Relaxed structures: MgCdPI

Biaxial strain was applied to MgCdPI in the (0001) plane. Positive strain is tensile. Indices refer to the conventional cell of the ordered crystal (P3m1). The atoms and the rest of the lattice relaxed, so that the only stress is the imposed one.

MgCdPI (P3m1), -1% biaxial strain in the (0001) plane, relaxed in PBE+D3(BJ):
{"group": "P3m1", "cell": {"a": 4.302, "c": 7.502}, "sites": [["Cd", "1c", "2/3", "1/3", 0.4059], ["I", "1c", "2/3", "1/3", 0.8709], ["Mg", "1b", "1/3", "2/3", 0.0713], ["P", "1b", "1/3", "2/3", 0.3919]]}

MgCdPI (P3m1), -0.5% biaxial strain in the (0001) plane, relaxed in PBE+D3(BJ):
{"group": "P3m1", "cell": {"a": 4.324, "c": 7.482}, "sites": [["Cd", "1c", "2/3", "1/3", 0.4054], ["I", "1c", "2/3", "1/3", 0.8713], ["Mg", "1b", "1/3", "2/3", 0.0708], ["P", "1b", "1/3", "2/3", 0.3924]]}

MgCdPI (P3m1), +0.5% biaxial strain in the (0001) plane, relaxed in PBE+D3(BJ):
{"group": "P3m1", "cell": {"a": 4.367, "c": 7.442}, "sites": [["Cd", "1c", "2/3", "1/3", 0.4046], ["I", "1c", "2/3", "1/3", 0.8722], ["Mg", "1b", "1/3", "2/3", 0.0698], ["P", "1b", "1/3", "2/3", 0.3934]]}

MgCdPI (P3m1), +1% biaxial strain in the (0001) plane, relaxed in PBE+D3(BJ):
{"group": "P3m1", "cell": {"a": 4.389, "c": 7.423}, "sites": [["Cd", "1c", "2/3", "1/3", 0.4043], ["I", "1c", "2/3", "1/3", 0.8727], ["Mg", "1b", "1/3", "2/3", 0.0693], ["P", "1b", "1/3", "2/3", 0.3938]]}

MgCdPI (P3m1), +1% biaxial strain in the (0001) plane, other dimensions held, relaxed in PBE+D3(BJ):
{"group": "P3m1", "cell": {"a": 4.389, "c": 7.462}, "sites": [["Cd", "1c", "2/3", "1/3", 0.404], ["I", "1c", "2/3", "1/3", 0.8735], ["Mg", "1b", "1/3", "2/3", 0.0698], ["P", "1b", "1/3", "2/3", 0.3927]]}
